Relaxed structures: Au2Ag7Ga2

Films of Au2Ag7Ga2 were cut with (010) or (110) faces. Each has the bulk's composition, and bare surfaces. Indices refer to the conventional cell of the ordered crystal (C2/m). The in-plane lattice was held at the bulk's, and all atoms relaxed.

The (010) surface of Au2Ag7Ga2 (C2/m), 8.0 Å film, relaxed in PBEsol:
22
Lattice="8.1025 0 0 -0.4788 5.7044 0 0 0 20.849" pbc="T T F"
Au 4.051 0 6.848
Ag 6.906 0.627 7.041
Ag 0.718 5.077 7.041
Ag 2.196 1.459 8.428
Ga 5.001 1.759 8.395
Ag -0.239 2.852 8.37
Ga 2.623 3.945 8.395
Ag 5.428 4.246 8.428
Ag 6.886 0.68 9.968
Ag 0.737 5.024 9.968
Au 4.051 0 10.289
Au 3.812 2.852 10.56
Ag 0.977 2.172 10.881
Ag 6.647 3.532 10.881
Ag 5.667 1.394 12.421
Ag 1.956 4.311 12.421
Ag 0 0 12.479
Ga 2.862 1.093 12.454
Ga 4.762 4.611 12.454
Ag 0.957 2.225 13.808
Ag 6.666 3.479 13.808
Au 3.812 2.852 14.001
